Relaxed structures: MoO3

One point defect at a time was put into MoO3: O vacancy (next to 1 Mo); Li interstitial. The perfect cell has 32 atoms. Its lattice was held, and the atoms relaxed.

MoO3 (Pnna), relaxed in r2SCAN:
{"group": "Pnna", "cell": {"a": 5.623, "b": 7.154, "c": 5.454}, "sites": [["Mo", "4d", 0.1663, 0.25, 0.25], ["O", "4c", 0.25, 0, 0.1801], ["O", "8e", 0.0252, 0.7111, 0.992]]}

A neutral O vacancy (next to 1 Mo) in MoO3 (Pnna), 32-atom cell, relaxed in r2SCAN:
31
Lattice="-5.6229 5.4542 0 5.6229 5.4542 0 0 -5.4542 -7.1538" pbc="T T T"
Mo 2.367 -2.734 -7.148
Mo -2.98 -2.461 -7.112
O -1.652 -1.231 -7.076
O 3.895 -1.178 -7.121
O 1.077 -1.591 -6.936
O 1.161 3.903 -6.928
O 0.289 0.469 -5.557
O 2.748 2.26 -5.445
O -2.609 2.648 -5.363
O -0.223 5.539 -5.306
O -1.365 -1.393 -3.944
O 1.486 -1.391 -3.795
O 1.417 4.041 -3.77
O -4.055 1.279 -3.716
Mo 0.436 -0.022 -3.594
Mo 3.209 2.702 -3.582
Mo 0.409 5.448 -3.598
Mo -2.4 2.676 -3.544
O 1.563 1.271 -3.358
O -1.251 1.366 -3.443
O -1.351 4.062 -3.28
O -1.258 6.879 -3.312
O 0.005 -0.323 -1.84
O 2.74 3.008 -1.828
O -3.136 2.577 -1.721
O 0.477 5.597 -1.582
O -1.347 1.488 -0.22
O -1.475 6.899 -0.236
O -4.225 6.701 -0.062
Mo 5.178 5.462 -0.031
Mo -0.392 5.554 -0.016

A neutral Li interstitial in MoO3 (Pnna), 32-atom cell, relaxed in r2SCAN:
33
Lattice="-5.6229 5.4542 0 5.6229 5.4542 0 0 -5.4542 -7.1538" pbc="T T T"
Mo 2.418 -2.62 -7.12
Mo 5.244 -0.007 -7.098
Mo -0.391 0.065 -7.099
Mo 2.395 2.787 -7.106
O 1.444 4.222 -6.865
O -1.295 -1.428 -6.843
O 1.494 -1.185 -6.835
O -1.386 4.071 -6.805
O 0.026 0.434 -5.328
O -2.819 2.346 -5.344
O 2.824 2.385 -5.344
O 0.079 5.87 -5.333
O -1.211 4.037 -3.858
O -1.18 -1.418 -3.824
O 1.623 -1.272 -3.798
O 1.619 4.187 -3.807
Mo -2.337 2.744 -3.573
Mo 0.498 0.026 -3.53
Mo 3.32 2.739 -3.541
Mo 0.505 5.486 -3.532
O 1.553 1.387 -3.255
O -1.253 6.837 -3.278
O -1.234 1.425 -3.249
O 1.558 6.833 -3.224
O 2.91 3.148 -1.75
O 0.067 -0.344 -1.739
O -2.632 3.13 -1.723
O 0.051 5.017 -1.745
Li -0.509 2.818 -1.175
O 1.116 1.7 -0.315
O 1.187 7.029 -0.268
O -1.628 6.69 -0.236
O 4.076 6.732 -0.243

A neutral Li interstitial in MoO3 (Pnna), 32-atom cell, relaxed in PBEsol:
33
Lattice="-5.5703 5.4626 0 5.5703 5.4626 0 0 -5.4626 -7.2208" pbc="T T T"
Mo 2.424 -2.646 -7.193
Mo 5.22 0.001 -7.164
Mo -0.36 0.066 -7.162
Mo 2.401 2.782 -7.177
O 1.424 -1.232 -6.974
O 1.393 4.201 -6.995
O -1.326 -1.407 -6.947
O -1.412 4.107 -6.91
O 0.056 0.366 -5.379
O -2.798 2.424 -5.388
O 2.786 2.456 -5.39
O 0.1 5.814 -5.385
O -1.187 -1.389 -3.822
O -1.207 4.073 -3.849
O -3.976 4.167 -3.768
O 1.589 4.17 -3.777
Mo 0.469 0.026 -3.558
Mo -2.335 2.759 -3.604
Mo 3.262 2.755 -3.58
Mo 0.475 5.496 -3.564
O -1.224 6.864 -3.375
O -1.207 1.432 -3.346
O 1.554 1.381 -3.321
O 1.56 6.84 -3.298
O 0.033 -0.285 -1.761
O 2.887 3.088 -1.766
O 0.022 5.105 -1.765
O -2.601 3.078 -1.742
Li -0.489 2.819 -1.165
O 1.154 1.623 -0.277
O -1.578 6.75 -0.17
O 4.066 6.791 -0.186
O 1.214 6.991 -0.231
